Crystal record: Fe2CoPt (Immm)

This crystal was built from Fe2CoNi (Imm2; itself made from Fe by substitution) by replacing Ni by Pt.

Our DFT code relaxed the cell in PBE, with our DFT code's soft PAW datasets, plane waves to 420 eV, Gaussian smearing of 0.1 eV. That geometry also served for LDA (VASP). A copy was also relaxed with the machine-learned potential PET-OMat-S and r2SCAN+rVV10 (our DFT code).

Computing times, on virtual CPUs of a shared Intel Xeon (Granite Rapids) server
Method | k-points | One run
PBE (our DFT code) | 16×16×16 | 1.7 min on 8 CPUs
LDA (VASP) | 16×16×16 | not given
r2SCAN+rVV10 (our DFT code) | 16×16×16 | 86 s on 8 CPUs
PET-OMat-S | n/a | under 1 s on 1 CPU
One run is the wall time to compute the 4-atom cell from scratch, at fixed geometry with those k-points, plus any analysis of its bands, orbitals and charges, which differs between methods.

The Fermi velocity is from interpolated bands, which at times puts it 10 to 20% too low. The density of states is a broadened average over interpolated bands, and can be 20% or more from the value at the Fermi level itself. Bulk Fe2CoPt was computed with parallel spins. At its relaxed geometry under PBE, the lower of two antiparallel starts ends about 115 meV per magnetic atom higher, and no other order was tried.

data_Fe2CoPt
_symmetry_space_group_name_H-M 'Immm'
_symmetry_Int_Tables_number 71
_cell_length_a 2.895
_cell_length_b 4.251
_cell_length_c 8.338
_cell_angle_alpha 90
_cell_angle_beta 90
_cell_angle_gamma 90
loop_
_atom_site_label
_atom_site_fract_x
_atom_site_fract_y
_atom_site_fract_z
Fe1 0 0 0.2372
Co1 0.5 0 0
Pt1 0 0.5 0

Property | PBE | PET-OMat-S | r2SCAN+rVV10 | LDA
Formation energy (eV/atom) | −0.043 | −0.052 | n/a | n/a
Spin moment per atom (μB) | 1.95 | n/a | 2.07 | 1.89
Volume per atom (Å³) | 12.82 | 12.75 | 12.56 | n/a
Bulk modulus (GPa) | n/a | 177 | n/a | n/a
Density of states at E_F (states/eV per atom) | 0.96 | n/a | 0.60 | 1.10
Mean Fermi velocity (10⁵ m/s) | 2.9 | n/a | 4.2 | 2.7

It has no band gap in PBE, and the states at the Fermi level are mainly Fe d and Co d. The force field EAM disagrees on the bulk modulus, giving 247 GPa.

At 0 K, PET-OMat-S finds no imaginary vibration in a supercell of 64 atoms.